Crystal record: Cu4Hg2PbGeS6Se2 (Cm)

Cu4Hg2PbGeS6Se2 was derived from Cu2HgSnS3Se (Cm) by replacing Sn by Pb, then replacing 50% of the Pb by Ge in an ordered pattern.

Method
We optimised the atoms and lattice with plane-wave r2SCAN in VASP, keeping the symmetry. We then ran the hybrid HSE06 (VASP) on the result. For comparison we relaxed it with PBEsol (VASP).

Computing times, on virtual CPUs of a shared Intel Xeon server
Method | k-points | One run
r2SCAN (VASP) | 5×5×4 | not given
r2SCAN (GPAW) | 5×5×4 | 26 min on 8 CPUs
PBEsol (VASP) | 5×5×4 | not given
HSE12s (VASP) | 3×3×2 | not given
HSE06 (VASP) | 3×3×2 | not given
One run is the wall time to compute the 16-atom cell from scratch, at fixed geometry with those k-points, plus any analysis of its bands, orbitals and charges, which differs between methods.

Spin-orbit coupling is left out of the properties listed below, though the crystal holds Hg and Pb. The formation energy's elemental references include the S8 molecule.

Structure
The crystal is monoclinic, Cm (No. 8), with a = 10.995 Å, b = 7.974 Å, c = 7.976 Å, β = 90.3°. Its sites are S 2a (0.3751, 0, 0.478), 2a (0.8896, 0, 0.007), 4b (0.0918, 0.254, 0.749), 4b (0.1144, 0.226, 0.251); Cu 4b (0.4989, 0.235, 0.491), 4b (0.0018, 0.235, 0.005); Se 2a (0.3818, 0, 0.022), 2a (0.8945, 0, 0.502); Ge 2a (0.2437, 0, 0.255); Pb 2a (0.7421, 0, 0.759); Hg 2a (0.2372, 0, 0.749), 2a (0.7410, 0, 0.251).

Properties
Method | Band gap (eV) | Formation energy (eV/atom) | Volume per atom (Å³)
r2SCAN | 0.00 | −0.311 | 21.85
HSE06 | 0.30 | n/a | n/a
PBEsol | 0.00 | −0.249 | 21.37

It has no band gap in r2SCAN.

Stability
At 0 K, the machine-learned potential MACE-MPA-0 finds no imaginary vibration in a supercell of 64 atoms. Its r2SCAN energy of mixing from Cu2HgPbS3Se and Cu2HgGeS3Se in the Cm structure is +13 meV/atom.